Crystal record: Cs3O4F (I4/mmm)

Cs3O4F was derived from Rb3O4F (C2/m) by replacing Rb by Cs.

Method
r2SCAN: meta-GGA DFT (our DFT code), gave the structure
HSE06: hybrid DFT (our DFT code), relaxed for itself
PBEsol: plane-wave DFT (our DFT code), relaxed for itself
SevenNet-l3i5: machine-learned potential, relaxed for itself

Computing times, on virtual CPUs of a shared AMD EPYC server
Method | k-points | One run
r2SCAN (our DFT code) | 9×9×9 | 66 s on 1 CPU
PBEsol (our DFT code) | 9×9×9 | 35 s on 1 CPU
MS-B86bl (VASP) | 9×9×9 | not given
r2SCAN (our DFT code, second run) | 9×9×9 | 44 s on 1 CPU
HSE06 (our DFT code) | 7×7×7 | 34 s on 8 CPUs
HSEsol (our DFT code) | 7×7×7 | 32 s on 6 CPUs
SevenNet-l3i5 | n/a | under 1 s on 1 CPU
One run is the wall time to compute the 8-atom cell from scratch, at fixed geometry with those k-points, plus any analysis of its bands, orbitals and charges, which differs between methods.

HSE06 tends to make a metal's bands too wide and its moments too large, so a GGA is often nearer to measurement. The density of states is a broadened average over interpolated bands, and can be 20% or more from the value at the Fermi level itself.

Structure
The crystal is tetragonal (I4/mmm). Its primitive cell in POSCAR format:
Cs3O4F
1.0
0.8196 0 -4.2477
0 -4.3261 0
-10.5718 2.163 0.163
O F Cs
4 1 3
Direct
0.859 0.859 0.718
0.141 0.141 0.282
0.7949 0.7949 0.5898
0.2051 0.2051 0.4102
0.5 0.5 0
0 0 0
0.6569 0.6569 0.3139
0.3431 0.3431 0.6861

Properties
Formation energy (eV/atom): r2SCAN gives −1.306, HSE06 gives −1.018, PBEsol gives −1.284, SevenNet-l3i5 gives −1.305
Volume per atom (Å³): r2SCAN gives 24.21, HSE06 gives 24.72, PBEsol gives 23.39, SevenNet-l3i5 gives 26.08
Bulk modulus (GPa): PBEsol gives 21, SevenNet-l3i5 gives 15
Density of states at E_F (states/eV per atom): r2SCAN gives 1.59, HSE06 gives 1.19, PBEsol gives 1.47
Shear modulus (GPa): PBEsol gives 9, SevenNet-l3i5 gives 8
Debye temperature from elasticity (K): PBEsol gives 165, SevenNet-l3i5 gives 161
Highest phonon at Γ (cm⁻¹): r2SCAN gives 1213, HSE06 gives 1271, PBEsol gives 1193, SevenNet-l3i5 gives 1110

It has no band gap in r2SCAN, and the states at the Fermi level are mainly O p. It has none in HSE06 or HSEsol either.

Stability
At 0 K, r2SCAN finds no imaginary vibration at the zone centre, though HSE06 finds it unstable, with imaginary vibration at the zone centre (down to 116i cm⁻¹).